Relaxed structures: InAlSn2

In InAlSn2, every Sn atom was replaced by Zn, Ge or Sb. Each began in the structure of InAlSn2, and the atoms and the lattice relaxed within its symmetry.

InAlSn2 (P4/mmm), relaxed in optB88-vdW (VASP):
{"group": "P4/mmm", "cell": {"a": 3.52, "c": 8.305}, "sites": [["Al", "1b", 0, 0, 0.5], ["In", "1a", 0, 0, 0], ["Sn", "2h", 0.5, 0.5, 0.283]]}

InAlSn2 (P4/mmm), relaxed in BEEF-vdW (VASP):
{"group": "P4/mmm", "cell": {"a": 3.528, "c": 8.391}, "sites": [["Al", "1b", 0, 0, 0.5], ["In", "1a", 0, 0, 0], ["Sn", "2h", 0.5, 0.5, 0.2885]]}

InAlSn2 (P4/mmm), relaxed in r2SCAN (our DFT code):
{"group": "P4/mmm", "cell": {"a": 3.466, "c": 8.212}, "sites": [["Al", "1b", 0, 0, 0.5], ["In", "1a", 0, 0, 0], ["Sn", "2h", 0.5, 0.5, 0.2847]]}

InAlZn2 (P4/mmm), unstable to distortion according to a learned potential, relaxed in optB88-vdW (VASP):
{"group": "P4/mmm", "cell": {"a": 3.019, "c": 8.242}, "sites": [["Al", "1b", 0, 0, 0.5], ["In", "1a", 0, 0, 0], ["Zn", "2h", 0.5, 0.5, 0.2787]]}

InAlZn2 (P4/mmm), unstable to distortion according to a learned potential, relaxed in BEEF-vdW (VASP):
{"group": "P4/mmm", "cell": {"a": 3.034, "c": 8.298}, "sites": [["Al", "1b", 0, 0, 0.5], ["In", "1a", 0, 0, 0], ["Zn", "2h", 0.5, 0.5, 0.2806]]}

InAlZn2 (P4/mmm), unstable to distortion according to a learned potential, relaxed in r2SCAN (our DFT code):
{"group": "P4/mmm", "cell": {"a": 2.95, "c": 8.121}, "sites": [["Al", "1b", 0, 0, 0.5], ["In", "1a", 0, 0, 0], ["Zn", "2h", 0.5, 0.5, 0.277]]}

InAlGe2 (P4/mmm), relaxed in optB88-vdW (VASP):
{"group": "P4/mmm", "cell": {"a": 3.436, "c": 7.329}, "sites": [["Al", "1b", 0, 0, 0.5], ["Ge", "2h", 0.5, 0.5, 0.3068], ["In", "1a", 0, 0, 0]]}

InAlGe2 (P4/mmm), relaxed in BEEF-vdW (VASP):
{"group": "P4/mmm", "cell": {"a": 3.436, "c": 7.418}, "sites": [["Al", "1b", 0, 0, 0.5], ["Ge", "2h", 0.5, 0.5, 0.3099], ["In", "1a", 0, 0, 0]]}

InAlGe2 (P4/mmm), relaxed in r2SCAN (our DFT code):
{"group": "P4/mmm", "cell": {"a": 3.389, "c": 7.192}, "sites": [["Al", "1b", 0, 0, 0.5], ["Ge", "2h", 0.5, 0.5, 0.3077], ["In", "1a", 0, 0, 0]]}

InAlSb2 (P4/mmm), unstable to distortion according to a learned potential, relaxed in PBEsol (our DFT code):
{"group": "P4/mmm", "cell": {"a": 3.571, "c": 7.603}, "sites": [["Al", "1b", 0, 0, 0.5], ["In", "1a", 0, 0, 0], ["Sb", "2h", 0.5, 0.5, 0.2893]]}

InAlSb2 (P4/mmm), unstable to distortion according to a learned potential, relaxed in optB88-vdW (VASP):
{"group": "P4/mmm", "cell": {"a": 3.68, "c": 7.733}, "sites": [["Al", "1b", 0, 0, 0.5], ["In", "1a", 0, 0, 0], ["Sb", "2h", 0.5, 0.5, 0.2944]]}

InAlSb2 (P4/mmm), unstable to distortion according to a learned potential, relaxed in BEEF-vdW (VASP):
{"group": "P4/mmm", "cell": {"a": 3.745, "c": 7.567}, "sites": [["Al", "1b", 0, 0, 0.5], ["In", "1a", 0, 0, 0], ["Sb", "2h", 0.5, 0.5, 0.3008]]}

InAlSb2 (P4/mmm), unstable to distortion according to a learned potential, relaxed in r2SCAN (our DFT code) (doubtful: it relaxed to a cell whose proportions differ from the given one's by over 8%):
{"group": "P4/mmm", "cell": {"a": 3.787, "c": 7.082}, "sites": [["Al", "1b", 0, 0, 0.5], ["In", "1a", 0, 0, 0], ["Sb", "2h", 0.5, 0.5, 0.293]]}

InAlZn2 (P4/mmm), held on the lattice of InAlSn2, relaxed in PBEsol (our DFT code):
{"group": "P4/mmm", "cell": {"a": 3.433, "c": 8.146}, "sites": [["Al", "1b", 0, 0, 0.5], ["In", "1a", 0, 0, 0], ["Zn", "2h", 0.5, 0.5, 0.3051]]}

InAlZn2 (P4/mmm), held on the lattice of InAlSn2, relaxed in optB88-vdW (VASP):
{"group": "P4/mmm", "cell": {"a": 3.52, "c": 8.304}, "sites": [["Al", "1b", 0, 0, 0.5], ["In", "1a", 0, 0, 0], ["Zn", "2h", 0.5, 0.5, 0.3047]]}

InAlZn2 (P4/mmm), held on the lattice of InAlSn2, relaxed in BEEF-vdW (VASP):
{"group": "P4/mmm", "cell": {"a": 3.529, "c": 8.39}, "sites": [["Al", "1b", 0, 0, 0.5], ["In", "1a", 0, 0, 0], ["Zn", "2h", 0.5, 0.5, 0.31]]}

InAlZn2 (P4/mmm), held on the lattice of InAlSn2, relaxed in r2SCAN (our DFT code):
{"group": "P4/mmm", "cell": {"a": 3.466, "c": 8.217}, "sites": [["Al", "1b", 0, 0, 0.5], ["In", "1a", 0, 0, 0], ["Zn", "2h", 0.5, 0.5, 0.3143]]}
